GdWBC (Pnma)

The starting structure is that of GdWC2 (Pnma), with the C on one of its sites replaced by B.

VASP relaxed the atoms and the lattice in PBE+U, with PBE PAW potentials (B, C, Gd, W_sv), a 520 eV cutoff, Gaussian smearing of 0.1 eV, U = 6 eV on Gd f and 5×8×3 k-points along the computed cell's own vectors. The spins are collinear and spin–orbit coupling is left out, so no moment has an orbital part. An atom's moment is the part within a sphere round it, so the atoms' moments needn't add up to the cell's. In a test, a search of spin orders like the one below ended with antiparallel spins for three in four known antiferromagnets, and with parallel ones for seven in eight ferromagnets.

Computing times, on virtual CPUs of a shared Intel Xeon server
Method | k-points | Work | Runs | Total CPU time
PBE+U (VASP) | 5×8×3 | 1 cell of 16 atoms, relaxed | 11 | 20 h
A total includes any relaxation, mostly from another method's geometry, and further runs for band edges, spin states, other properties or references, whose cells and meshes can differ.

The PBE+U formation energy is against the pure elements, each relaxed by the same method, and has no fitted corrections. In a test on known compounds, such values lay typically 0.05 eV per atom from measured enthalpies, and over 0.18 in one case of ten. It doesn't show whether the crystal is stable against other compounds.

The crystal is orthorhombic (Pnma). Its 16-atom cell in JSON:
{"lattice_angstrom": [[5.7116, 0.0, 0.0], [0.0, 3.8206, 0.0], [0.0, 0.0, 10.6389]], "species": ["B", "B", "B", "B", "C", "C", "C", "C", "Gd", "Gd", "Gd", "Gd", "W", "W", "W", "W"], "fractional": [[0.2004, 0.25, 0.0355], [0.7996, 0.75, 0.9645], [0.2996, 0.75, 0.5355], [0.7004, 0.25, 0.4645], [0.1397, 0.25, 0.7506], [0.8603, 0.75, 0.2494], [0.3603, 0.75, 0.2506], [0.6397, 0.25, 0.7494], [0.0988, 0.25, 0.3547], [0.9012, 0.75, 0.6453], [0.4012, 0.75, 0.8547], [0.5988, 0.25, 0.1453], [0.4047, 0.25, 0.6094], [0.5953, 0.75, 0.3906], [0.0953, 0.75, 0.1094], [0.9047, 0.25, 0.8906]]}

Spin moments in μB, in the same order of atoms:
PBE+U: −0.01 0.01 −0.01 0.01 0.00 0.00 0.00 0.00 6.89 −6.89 6.89 −6.89 0.01 −0.01 0.01 −0.01

Property | Method and value
Net spin moment of the 16-atom cell | PBE+U gives 0.00 μB
Formation energy | PBE+U gives −0.179 eV/atom
Volume | PBE+U gives 14.51 Å³ per atom

In PBE+U the state given has antiparallel spins that cancel, and no gap or one of under 0.1 eV. Its spins started with sizes of 7 μB on Gd. The crystal was first relaxed from a start with parallel spins, and two other patterns of signs were then tried at that geometry. The lower lay 1 meV per atom of Gd below the first state, so it was relaxed in its turn and is the one given. The first had parallel spins, with a net moment of 28.34 μB for this cell. So small a difference leaves the true order open. The relaxation kept the symmetry of the atoms and their starting spins. Any distortions of under 0.02 Å were then averaged out.